Al12P10SbAs (Amm2)

Al12P10SbAs was built from Ga6P5As (Pmm2; itself made from GaP by substitution) by replacing Ga by Al, then replacing 50% of the As by Sb in an ordered pattern.

Structure relaxed by PBE in the program VASP. Also run on that structure: the hybrid HSE06@PBE (GPAW). Relaxed separately: the machine-learned potential PET-MAD-S 1.6.

Computing times, on virtual CPUs of a shared server
Method | k-points | One run
PBE (VASP) | 3×3×2 | not given
r2SCAN+rVV10 (VASP) | 3×3×2 | not given
HSE06@PBE (GPAW) | 2×2×1 | 71 s on 4 CPUs
PET-MAD-S 1.6 | n/a | under 1 s on 1 CPU
One run is the wall time to compute the 24-atom cell from scratch, at fixed geometry with those k-points, plus any analysis of its bands, orbitals and charges, which differs between methods.

The HSE06@PBE k-mesh misses a band edge, which was reached by a step of 0.64 eV along the PBE bands. The formation energy's elemental references include orthorhombic P.

Band gap (eV): PBE gives 0.91, HSE06@PBE gives 1.59
Formation energy (eV/atom): PBE gives −0.558, PET-MAD-S 1.6 gives −0.663
Volume per atom (Å³): PBE gives 21.73, PET-MAD-S 1.6 gives 21.36
Bulk modulus (GPa): PBE gives 78, PET-MAD-S 1.6 gives 75
Harmonic-mean electron mass (m_e): PBE gives 0.306
Harmonic-mean hole mass (m_e): PBE gives 0.40

In PBE the gap is indirect; the valence edge is mainly Sb p, As p and P p.

At 0 K, PBE finds no imaginary vibration at the zone centre.

The crystal is orthorhombic, Amm2 (No. 38), with a = 11.858 Å, b = 7.897 Å, c = 11.140 Å. Its sites are P 8f (0.1735, 0.250, 0.1247), 4c (0.3403, 0, 0.8747), 4c (0.3366, 0, 0.3752), 4e (1/2, 0.250, 0.1259); Al 4d (0, 0.238, 0.2349), 4c (0.1839, 0, 0.0061), 4c (0.1735, 0, 0.5009), 8f (0.3361, 0.251, 0.2525), 2b (1/2, 0, 0.0028), 2b (1/2, 0, 0.5020); Sb 2a (0, 0, 0.8757); As 2a (0, 0, 0.3753).